Relaxed structures: SnSi5C6

One point defect at a time was put into SnSi5C6: C vacancy (site 6 of 6); Si vacancy (site 1 of 5); Si vacancy (site 5 of 5). The perfect cell has 36 atoms. Its lattice was held, and the atoms relaxed.

A neutral C vacancy (site 6 of 6) in SnSi5C6 (P3m1), 36-atom cell, relaxed in PBE (GPAW):
{"group": "P31m", "cell": {"a": 5.509, "c": 15.696}, "sites": [["C", "1a", 0, 0, 0.7125], ["C", "2b", "1/3", "2/3", 0.0338], ["C", "2b", "1/3", "2/3", 0.713], ["C", "3c", 0, 0.3314, 0.1888], ["C", "3c", 0, 0.3334, 0.5507], ["C", "3c", 0, 0.6661, 0.3913], ["C", "3c", 0, 0.6692, 0.8744], ["Si", "1a", 0, 0, 0.1428], ["Si", "1a", 0, 0, 0.834], ["Si", "2b", "1/3", "2/3", 0.1537], ["Si", "2b", "1/3", "2/3", 0.8348], ["Si", "3c", 0, 0.3332, 0.6724], ["Si", "3c", 0, 0.6583, 0.9966], ["Si", "3c", 0, 0.6665, 0.5103], ["Sn", "3c", 0, 0.332, 0.3308]]}

A neutral Si vacancy (site 1 of 5) in SnSi5C6 (P3m1), 36-atom cell, spin-polarized, relaxed in PBE (GPAW):
{"group": "P31m", "cell": {"a": 5.509, "c": 15.696}, "sites": [["C", "1a", 0, 0, 0.0293], ["C", "1a", 0, 0, 0.6989], ["C", "2b", "1/3", "2/3", 0.0365], ["C", "2b", "1/3", "2/3", 0.7094], ["C", "3c", 0, 0.3322, 0.1927], ["C", "3c", 0, 0.3342, 0.5497], ["C", "3c", 0, 0.5983, 0.8778], ["C", "3c", 0, 0.6664, 0.3924], ["Si", "1a", 0, 0, 0.1525], ["Si", "2b", "1/3", "2/3", 0.1553], ["Si", "2b", "1/3", "2/3", 0.829], ["Si", "3c", 0, 0.3335, 0.6718], ["Si", "3c", 0, 0.6593, 0.9939], ["Si", "3c", 0, 0.6673, 0.5112], ["Sn", "3c", 0, 0.3328, 0.3322]]}

A neutral Si vacancy (site 5 of 5) in SnSi5C6 (P3m1), 36-atom cell, spin-polarized, relaxed in PBE (GPAW):
{"group": "P31m", "cell": {"a": 5.509, "c": 15.696}, "sites": [["C", "1a", 0, 0, 0.394], ["C", "1a", 0, 0, 0.86], ["C", "2b", "1/3", "2/3", 0.3929], ["C", "2b", "1/3", "2/3", 0.8704], ["C", "3c", 0, 0.3339, 0.7109], ["C", "3c", 0, 0.3856, 0.0368], ["C", "3c", 0, 0.6664, 0.551], ["C", "3c", 0, 0.669, 0.1926], ["Si", "1a", 0, 0, 0.5124], ["Si", "2b", "1/3", "2/3", 0.5119], ["Si", "2b", "1/3", "2/3", 0.9904], ["Si", "3c", 0, 0.334, 0.1533], ["Si", "3c", 0, 0.3341, 0.8333], ["Si", "3c", 0, 0.6673, 0.6724], ["Sn", "3c", 0, 0.6679, 0.3324]]}
